Triclinic Sc2GaAl3N6 from first principles

This crystal was derived from Sc2InAl3N6 (C2/m; itself made from ScN by substitution) by replacing In by Ga, then rearranging the Al and Ga atoms into a pattern of space group P-1.

Method
Structure relaxed by PBE in the program VASP. Also run on that structure: the hybrid HSE06 (VASP). Relaxed separately: the machine-learned potential PET-OMAD-S.

Computing times, on virtual CPUs of a shared server
Method | k-points | One run
PBE (VASP) | 5×4×3 | 3.7 min on 4 CPUs
LAK (VASP) | 5×4×3 | 8.6 min on 4 CPUs
HSE06 (VASP) | 3×2×2 | 18 min on 8 CPUs
PET-OMAD-S | n/a | under 1 s on 1 CPU
One run is the wall time to compute the 24-atom cell from scratch, at fixed geometry with those k-points, plus any analysis of its bands, orbitals and charges, which differs between methods.

The HSE06 k-mesh misses a band edge, which was reached by a step of 0.40 eV along the PBE bands.

Properties
Property | Method and value
Band gap (eV) | PBE gives 1.35, HSE06 gives 2.60
Formation energy (eV/atom) | PBE gives −1.134, PET-OMAD-S gives −1.312
Volume per atom (Å³) | PBE gives 9.82, PET-OMAD-S gives 9.55
Bulk modulus (GPa) | PET-OMAD-S gives 221

In PBE the gap is indirect; the valence edge is mainly N p; the conduction edge is mainly Ga s and Al s.

Stability
At 0 K, PET-OMAD-S finds no imaginary vibration in a supercell of 48 atoms.

Structure
The crystal is triclinic, P-1 (No. 2), with a = 5.225 Å, b = 6.767 Å, c = 7.410 Å, α = 69.1°, β = 89.1°, γ = 75.1°. Its sites are N 2i (0.679, 0.509, 0.152), 2i (0.807, 0.003, 0.334), 2i (0.256, 0.250, 0.246), 1d (1/2, 0, 0), 1g (0, 1/2, 1/2), 2i (0.573, 0.241, 0.584), 2i (0.081, 0.742, 0.080); Al 2i (0.579, 0.249, 0.082), 2i (0.253, 0.247, 0.755), 1f (1/2, 0, 1/2), 1c (0, 1/2, 0); Ga 2i (0.082, 0.747, 0.587); Sc 2i (0.337, 0.498, 0.331), 2i (0.161, 0.002, 0.171).